Monoclinic K2AuBr5 from first principles

K2AuBr5 was modelled from K2AuI5 (C2/m) by replacing I by Br.

Method
Structure relaxed by HSE06 in the program VASP. Also run on that structure: mBEEF (VASP). Relaxed separately: r2SCAN (VASP) and the machine-learned potential SevenNet-l3i5+D3(BJ).

Computing times, on virtual CPUs of a shared Intel Xeon server
Method | k-points | One run
HSE06 (VASP) | 3×3×3 | 4.6 min on 12 CPUs
r2SCAN (VASP) | 4×4×4 | 6.1 min on 1 CPU
mBEEF (VASP) | 4×4×4 | 4.9 min on 1 CPU
r2SCAN+rVV10 (VASP) | 4×4×4 | 6.7 min on 1 CPU
SevenNet-l3i5+D3(BJ) | n/a | under 1 s on 1 CPU
One run is the wall time to compute the 8-atom cell from scratch, at fixed geometry with those k-points, plus any analysis of its bands, orbitals and charges, which differs between methods. Semilocal runs correct the energies, forces and stresses of HSE06 (VASP) for a coarse k-mesh, and a single run's time leaves them out.

The formation energy's elemental references include the Br2 molecule. mBEEF is a meta-GGA that was fitted to molecules, solids and adsorption together. mBEEF typically makes a semiconductor's gap 0.5 eV too narrow. The HSE06 k-mesh is coarse, which can put its gap about 0.05 eV off.

Properties
Method | Band gap (eV) | Formation energy (eV/atom) | Volume per atom (Å³)
HSE06 | 1.56 | −1.087 | 36.21
r2SCAN | 0.94 | −1.220 | 34.12
SevenNet-l3i5+D3(BJ) | n/a | −1.161 | 32.26
mBEEF | 1.19 | n/a | n/a

In HSE06 the gap is nearly direct; the valence edge is mainly Br p.

Stability
At 0 K, SevenNet-l3i5+D3(BJ) finds almost no stiffness against one strain.

Structure
Monoclinic, C2/m (No. 12), with a = 9.853 Å, b = 8.813 Å, c = 7.725 Å, β = 120.3°
K 4i (0.255, 0, 0.654)
Br 2d (0, 1/2, 1/2), 8j (0.010, 0.197, 0.782)
Au 2a (0, 0, 0)

K has 7 Br at 3.19 to 3.51 Å; Au has 4 Br at 2.46 Å.